Relaxed structures: GaAl2N3

One point defect at a time was put into GaAl2N3: N vacancy (site 3 of 6); Al-on-Ga antisite (site 1 of 2). The perfect cell has 36 atoms. Its lattice was held, and the atoms relaxed.

A neutral N vacancy (site 3 of 6) in GaAl2N3 (Cm), 36-atom cell, spin-polarized, relaxed in PBE (VASP):
35
Lattice="-1.8921 0 7.2341 5.7883 -4.7359 -0.0198 5.7883 4.7359 -0.0198" pbc="T T T"
Ga 8.89 -1.579 0.36
Ga 3.1 0.002 0.386
Ga 8.888 1.577 0.366
Al 6.228 -3.162 0.77
Al 6.228 0.005 0.77
Al 6.254 3.157 0.759
N 7.156 -1.579 1.314
N 1.374 0.006 1.35
N 7.162 1.572 1.33
N 4.559 -3.158 1.678
N 4.559 0.001 1.678
N 4.57 3.157 1.66
Ga 4.405 -1.579 2.808
Ga 10.19 -0.004 2.785
Ga 4.402 1.582 2.805
Al 7.499 -1.579 3.202
Al 1.709 -0.009 3.228
Al 7.497 1.588 3.209
N 2.658 -1.579 3.739
N 8.44 0.007 3.701
N 2.652 1.572 3.721
N 5.836 -1.579 4.15
N 0.038 -0.007 4.179
N 5.827 1.585 4.159
Al 5.708 -3.158 5.203
Al 5.708 0.001 5.203
Al 5.682 3.157 5.232
Al 3.044 -1.579 5.604
Al 8.838 -0.007 5.574
Al 3.05 1.586 5.593
N 4.016 -3.155 6.112
N 4.016 -0.002 6.112
N 1.343 -1.579 6.481
N 7.135 -0.001 6.453
N 1.347 1.579 6.472

A neutral Al-on-Ga antisite (site 1 of 2) in GaAl2N3 (Cm), 36-atom cell, relaxed in PBE (VASP):
36
Lattice="-1.8921 0 7.2341 5.7883 -4.7359 -0.0198 5.7883 4.7359 -0.0198" pbc="T T T"
Ga 8.891 -1.575 0.367
Ga 3.095 0 0.386
Ga 8.891 1.575 0.367
Al 6.219 -3.16 0.778
Al 6.227 0 0.771
Al 6.219 3.16 0.778
N 7.15 -1.58 1.318
N 1.363 0 1.339
N 7.15 1.58 1.318
N 4.55 -3.197 1.707
N 4.555 0 1.678
N 4.55 3.197 1.707
Ga 4.405 -1.585 2.809
Al 10.198 0 2.786
Ga 4.405 1.585 2.809
Al 7.514 -1.572 3.198
Al 1.701 0 3.222
Al 7.514 1.572 3.198
N 2.654 -1.576 3.738
N 8.5 0 3.687
N 2.654 1.576 3.738
N 5.845 -1.576 4.146
N 0.008 0 4.137
N 5.845 1.576 4.146
Al 5.708 -3.159 5.196
Al 5.71 0 5.201
Al 5.708 3.159 5.196
Al 3.045 -1.578 5.609
Al 8.842 0 5.575
Al 3.045 1.578 5.609
N 4.015 -3.156 6.118
N 4.016 0 6.115
N 4.015 3.156 6.118
N 7.135 0 6.448
N 1.339 -1.578 6.476
N 1.339 1.578 6.476
